Relaxed structures: HfNiCuIn

In HfNiCuIn, one Hf atom in 8 was replaced by Sc, Nb or Ta. All runs used one cell of 32 atoms, in which the atoms and the lattice relaxed.

HfNiCuIn (P-3m1), relaxed in r2SCAN:
{"group": "P-3m1", "cell": {"a": 4.314, "c": 7.967}, "sites": [["Cu", "2d", "1/3", "2/3", 0.4033], ["Hf", "2d", "1/3", "2/3", 0.7602], ["In", "1a", 0, 0, 0], ["In", "1b", 0, 0, 0.5], ["Ni", "2d", "1/3", "2/3", 0.0906]]}

HfNiCuIn (P-3m1), relaxed in PBEsol:
{"group": "P-3m1", "cell": {"a": 4.298, "c": 7.897}, "sites": [["Cu", "2d", "1/3", "2/3", 0.5967], ["Hf", "2d", "1/3", "2/3", 0.2404], ["In", "1a", 0, 0, 0], ["In", "1b", 0, 0, 0.5], ["Ni", "2d", "1/3", "2/3", 0.9095]]}

Sc substituting for Hf in HfNiCuIn (P-3m1), 1 in 8, relaxed in r2SCAN:
{"group": "P3m1", "cell": {"a": 8.634, "c": 7.974}, "sites": [["Cu", "1a", 0, 0, 0.5966], ["Cu", "1b", "1/3", "2/3", 0.4034], ["Cu", "3d", 0.3324, 0.1662, 0.4034], ["Cu", "3d", 0.5017, 0.0035, 0.5952], ["Hf", "1a", 0, 0, 0.2379], ["Hf", "3d", 0.0027, 0.5014, 0.2394], ["Hf", "3d", 0.3352, 0.1676, 0.7609], ["In", "1c", "2/3", "1/3", 0.0054], ["In", "1c", "2/3", "1/3", 0.4949], ["In", "3d", 0.1667, 0.3335, 0.5025], ["In", "3d", 0.1676, 0.3352, 0.9966], ["Ni", "1a", 0, 0, 0.9096], ["Ni", "1b", "1/3", "2/3", 0.0935], ["Ni", "3d", 0.3319, 0.1659, 0.0915], ["Ni", "3d", 0.5029, 0.0059, 0.9102], ["Sc", "1b", "1/3", "2/3", 0.7593]]}

Sc substituting for Hf in HfNiCuIn (P-3m1), 1 in 8, relaxed in PBEsol:
{"group": "P3m1", "cell": {"a": 8.601, "c": 7.902}, "sites": [["Cu", "1a", 0, 0, 0.5964], ["Cu", "1b", "1/3", "2/3", 0.4034], ["Cu", "3d", 0.3324, 0.1662, 0.4034], ["Cu", "3d", 0.5016, 0.0031, 0.5956], ["Hf", "1a", 0, 0, 0.2386], ["Hf", "3d", 0.0026, 0.5013, 0.2402], ["Hf", "3d", 0.335, 0.1675, 0.7601], ["In", "1c", "2/3", "1/3", 0.0051], ["In", "1c", "2/3", "1/3", 0.4954], ["In", "3d", 0.1668, 0.3336, 0.5024], ["In", "3d", 0.1676, 0.3352, 0.9967], ["Ni", "1a", 0, 0, 0.9095], ["Ni", "1b", "1/3", "2/3", 0.093], ["Ni", "3d", 0.332, 0.166, 0.0913], ["Ni", "3d", 0.5028, 0.0056, 0.9103], ["Sc", "1b", "1/3", "2/3", 0.7589]]}

Nb substituting for Hf in HfNiCuIn (P-3m1), 1 in 8, relaxed in r2SCAN:
{"group": "P3m1", "cell": {"a": 8.62, "c": 7.93}, "sites": [["Cu", "1a", 0, 0, 0.5958], ["Cu", "1b", "1/3", "2/3", 0.4021], ["Cu", "3d", 0.0035, 0.5017, 0.5984], ["Cu", "3d", 0.3335, 0.1667, 0.4039], ["Hf", "1a", 0, 0, 0.2409], ["Hf", "3d", 0.3324, 0.1662, 0.7595], ["Hf", "3d", 0.5009, 0.0018, 0.2401], ["In", "1c", "2/3", "1/3", 0.5073], ["In", "1c", "2/3", "1/3", 0.9935], ["In", "3d", 0.1664, 0.3328, 0.9978], ["In", "3d", 0.1675, 0.3351, 0.5027], ["Nb", "1b", "1/3", "2/3", 0.7612], ["Ni", "1a", 0, 0, 0.9094], ["Ni", "1b", "1/3", "2/3", 0.0849], ["Ni", "3d", 0.0058, 0.5029, 0.9091], ["Ni", "3d", 0.3335, 0.1668, 0.0902]]}

Nb substituting for Hf in HfNiCuIn (P-3m1), 1 in 8, relaxed in PBEsol:
{"group": "P3m1", "cell": {"a": 8.586, "c": 7.863}, "sites": [["Cu", "1a", 0, 0, 0.5973], ["Cu", "1c", "2/3", "1/3", 0.4038], ["Cu", "3d", 0.0001, 0.5001, 0.596], ["Cu", "3d", 0.1649, 0.3299, 0.4019], ["Hf", "1c", "2/3", "1/3", 0.7585], ["Hf", "3d", 0.1673, 0.3345, 0.7595], ["Hf", "3d", 0.5002, 0.0005, 0.2409], ["In", "1b", "1/3", "2/3", 0.0054], ["In", "1b", "1/3", "2/3", 0.4937], ["In", "3d", 0.3319, 0.166, 0.4971], ["In", "3d", 0.3337, 0.1669, 0.0026], ["Nb", "1a", 0, 0, 0.24], ["Ni", "1a", 0, 0, 0.9149], ["Ni", "1c", "2/3", "1/3", 0.0905], ["Ni", "3d", 0, 0.5, 0.9096], ["Ni", "3d", 0.1641, 0.3282, 0.091]]}

Ta substituting for Hf in HfNiCuIn (P-3m1), 1 in 8, relaxed in r2SCAN:
{"group": "P3m1", "cell": {"a": 8.615, "c": 7.93}, "sites": [["Cu", "1a", 0, 0, 0.5959], ["Cu", "1b", "1/3", "2/3", 0.404], ["Cu", "3d", 0.0056, 0.5028, 0.5987], ["Cu", "3d", 0.3339, 0.1669, 0.4037], ["Hf", "1a", 0, 0, 0.2408], ["Hf", "3d", 0.3322, 0.1661, 0.7593], ["Hf", "3d", 0.5011, 0.0023, 0.2401], ["In", "1c", "2/3", "1/3", 0.5086], ["In", "1c", "2/3", "1/3", 0.9926], ["In", "3d", 0.1662, 0.3324, 0.9991], ["In", "3d", 0.1672, 0.3345, 0.5013], ["Ni", "1a", 0, 0, 0.9092], ["Ni", "1b", "1/3", "2/3", 0.085], ["Ni", "3d", 0.0079, 0.504, 0.9081], ["Ni", "3d", 0.3338, 0.1669, 0.0899], ["Ta", "1b", "1/3", "2/3", 0.7628]]}

Ta substituting for Hf in HfNiCuIn (P-3m1), 1 in 8, relaxed in PBEsol:
{"group": "P3m1", "cell": {"a": 8.582, "c": 7.864}, "sites": [["Cu", "1a", 0, 0, 0.5957], ["Cu", "1c", "2/3", "1/3", 0.4037], ["Cu", "3d", 0.0006, 0.5003, 0.5962], ["Cu", "3d", 0.164, 0.328, 0.4017], ["Hf", "1c", "2/3", "1/3", 0.7585], ["Hf", "3d", 0.1675, 0.3351, 0.7594], ["Hf", "3d", 0.5004, 0.0007, 0.2411], ["In", "1b", "1/3", "2/3", 0.0063], ["In", "1b", "1/3", "2/3", 0.4925], ["In", "3d", 0.3326, 0.1663, 0.4986], ["In", "3d", 0.3342, 0.1671, 0.001], ["Ni", "1a", 0, 0, 0.9147], ["Ni", "1c", "2/3", "1/3", 0.0907], ["Ni", "3d", 0.0004, 0.5002, 0.91], ["Ni", "3d", 0.163, 0.326, 0.0918], ["Ta", "1a", 0, 0, 0.2384]]}
